Relaxed structures: ScAlN2

In ScAlN2, every Al atom was replaced by B, Ga, Y or In. Each began in the structure of ScAlN2, and the atoms and the lattice relaxed within its symmetry.

ScBN2 (C2/m), unstable to distortion according to a learned potential, relaxed in PBE (VASP):
{"group": "C2/m", "cell": {"a": 13.678, "b": 2.775, "c": 6.003, "beta": 92.82}, "sites": [["B", "2c", 0, 0, 0.5], ["B", "4i", 0.1139, 0.5, 0.397], ["N", "4i", 0.0127, 0.5, 0.3074], ["N", "4i", 0.152, 0, 0.4784], ["N", "4i", 0.1567, 0, 0.9886], ["Sc", "2a", 0, 0, 0], ["Sc", "4i", 0.2144, 0.5, 0.7911]]}

ScGaN2 (C2/m), relaxed in PBE (VASP):
{"group": "C2/m", "cell": {"a": 13.786, "b": 3.119, "c": 6.124, "beta": 103.16}, "sites": [["Ga", "2c", 0, 0, 0.5], ["Ga", "4i", 0.1637, 0.5, 0.3301], ["N", "4i", 0.0007, 0.5, 0.2583], ["N", "4i", 0.1655, 0, 0.5643], ["N", "4i", 0.1669, 0, 0.0822], ["Sc", "2a", 0, 0, 0], ["Sc", "4i", 0.1679, 0.5, 0.821]]}

ScYN2 (C2/m), relaxed in PBE (VASP):
{"group": "C2/m", "cell": {"a": 14.589, "b": 3.329, "c": 6.673, "beta": 103.16}, "sites": [["N", "4i", 0.0035, 0.5, 0.7638], ["N", "4i", 0.166, 0, 0.0717], ["N", "4i", 0.1668, 0, 0.5938], ["Sc", "2a", 0, 0, 0], ["Sc", "4i", 0.1653, 0.5, 0.838], ["Y", "2c", 0, 0, 0.5], ["Y", "4i", 0.1671, 0.5, 0.3266]]}

ScInN2 (C2/m), relaxed in PBE (VASP):
{"group": "C2/m", "cell": {"a": 14.261, "b": 3.282, "c": 6.483, "beta": 103.54}, "sites": [["In", "2c", 0, 0, 0.5], ["In", "4i", 0.1661, 0.5, 0.3273], ["N", "4i", 0.0032, 0.5, 0.7629], ["N", "4i", 0.1662, 0, 0.5845], ["N", "4i", 0.1671, 0, 0.067], ["Sc", "2a", 0, 0, 0], ["Sc", "4i", 0.1667, 0.5, 0.8333]]}

ScGaN2 (C2/m), held on the lattice of ScAlN2, relaxed in PBE (VASP):
{"group": "C2/m", "cell": {"a": 13.491, "b": 3.033, "c": 6.049, "beta": 103.0}, "sites": [["Ga", "2c", 0, 0, 0.5], ["Ga", "4i", 0.1646, 0.5, 0.3293], ["N", "4i", 0.001, 0.5, 0.2594], ["N", "4i", 0.1661, 0, 0.564], ["N", "4i", 0.1668, 0, 0.0826], ["Sc", "2a", 0, 0, 0], ["Sc", "4i", 0.1677, 0.5, 0.8204]]}
